Tetragonal Li4TiV3O10 from first principles

The starting structure is Materials Project mp-754484.

Method
VASP relaxed the atoms and the lattice in PBE+U, with PBE PAW potentials (Li_sv, O, Ti_pv, V_pv), a 520 eV cutoff, Gaussian smearing of 0.05 eV, U = 3.25 eV on V d and 4×4×5 k-points along the computed cell's own vectors. r2SCAN was run once at that geometry, with no U, from the same starting spins. The spins are collinear and spin–orbit coupling is left out, so no moment has an orbital part. An atom's moment is the part within a sphere round it, so the atoms' moments needn't add up to the cell's. In a test, such moments on V to Ni lay typically 0.2 to 0.4 μB from measured ordered moments. In a test, a search of spin orders like the one below ended with antiparallel spins for three in four known antiferromagnets, and with parallel ones for seven in eight ferromagnets.

Computing times, on virtual CPUs of a shared server
Method | k-points | Work | Runs | Total CPU time
PBE+U (VASP) | 4×4×5 | 1 cell of 18 atoms, relaxed | 5 | 41 min
r2SCAN (VASP) | 4×4×5 | 1 cell of 18 atoms, fixed geometry | 1 | 19 min
A total includes any relaxation, mostly from another method's geometry, and further runs for band edges, spin states, other properties or references, whose cells and meshes can differ.

A machine-learned potential finds that the relaxed structure, once disturbed, distorts and gains about 5 meV per atom or more. The PBE+U formation energy is against the pure elements, each relaxed by the same method but with no U on V. It includes the fitted corrections of Wang et al. (2021) that the Materials Project uses: −0.687 eV for each O and −1.700 eV for each V. In a test on known compounds, such values lay typically 0.05 eV per atom from measured enthalpies, and over 0.18 in one case of ten. It doesn't show whether the crystal is stable against other compounds.

Results
Property | Method and value
Net spin moment of the 18-atom cell | PBE+U gives 3.00 μB, r2SCAN gives 2.99 μB
Formation energy | PBE+U gives −2.636 eV/atom
Volume | PBE+U gives 11.45 Å³ per atom

In PBE+U the state given has parallel spins, and a gap at the computed k-points. Its spins started with sizes of 0.6 μB on Ti and 3 μB on V. The crystal was first relaxed from a start with parallel spins, and two other patterns of signs were then tried at that geometry. The first state is the one given. The nearest other had antiparallel spins that don't cancel, with a net moment of 1.00 μB for this cell, and lay 9 meV per atom of V above it. So small a difference leaves the true order open. The relaxation kept the symmetry of the atoms and their starting spins. Any distortions of under 0.02 Å were then averaged out.

Structure
The crystal is tetragonal (P-4m2). Its 18-atom cell in POSCAR format:
Li4TiV3O10
1.0
6.72 0 0
0 6.72 0
0 0 4.5646
Li O Ti V
4 10 1 3
Direct
0.2505 0.2505 0
0.2505 0.7495 0
0.7495 0.7495 0
0.7495 0.2505 0
0.5 0 0.7648
0 0.5 0.2352
0.2806 0.5 0.7336
0.5 0.7194 0.2664
0.5 0.2806 0.2664
0.7194 0.5 0.7336
0.7807 0 0.2623
0 0.2193 0.7377
0 0.7807 0.7377
0.2193 0 0.2623
0 0 0.5
0.5 0 0.3954
0 0.5 0.6046
0.5 0.5 0.5

Spin moments in μB, in the same order of atoms:
PBE+U: 0.00 0.00 0.00 0.00 −0.08 −0.08 −0.02 −0.02 −0.02 −0.02 0.00 0.00 0.00 0.00 0.02 1.06 1.06 1.02
r2SCAN: 0.00 0.00 0.00 0.00 −0.09 −0.09 −0.02 −0.02 −0.02 −0.02 0.00 0.00 0.00 0.00 0.04 1.03 1.03 1.01